Relaxed structures: SnGe

A uniaxial stress strained SnGe along [11-20]. Positive strain is tensile. Indices refer to the conventional cell of the ordered crystal (R-3m). On the cubic axes of the simpler crystal in which Ge and Sn aren't told apart, [11-20] is of the type <110>. The atoms and the rest of the lattice relaxed, so that the only stress is the imposed one.

SnGe (R-3m), +0.75% uniaxial strain along [11-20], relaxed in PBE (GPAW):
{"group": "C2/m", "cell": {"a": 7.586, "b": 4.425, "c": 7.585, "beta": 109.33}, "sites": [["Ge", "4i", 0.0577, 0, 0.1747], ["Sn", "4i", 0.0666, 0.5, 0.7009]]}

SnGe (R-3m), +1.5% uniaxial strain along [11-20], relaxed in PBE (GPAW):
{"group": "C2/m", "cell": {"a": 7.569, "b": 4.458, "c": 7.569, "beta": 109.18}, "sites": [["Ge", "4i", 0.0573, 0, 0.175], ["Sn", "4i", 0.0663, 0.5, 0.7012]]}

SnGe (R-3m), +2.25% uniaxial strain along [11-20], relaxed in PBE (GPAW):
{"group": "C2/m", "cell": {"a": 7.552, "b": 4.491, "c": 7.552, "beta": 109.01}, "sites": [["Ge", "4i", 0.0569, 0, 0.1753], ["Sn", "4i", 0.0661, 0.5, 0.7015]]}

SnGe (R-3m), +2.25% uniaxial strain along [11-20], other dimensions held, relaxed in PBE (GPAW):
{"group": "C2/m", "cell": {"a": 7.607, "b": 4.491, "c": 7.601, "beta": 109.49}, "sites": [["Ge", "4i", 0.0573, 0, 0.1752], ["Sn", "4i", 0.0659, 0.5, 0.7015]]}
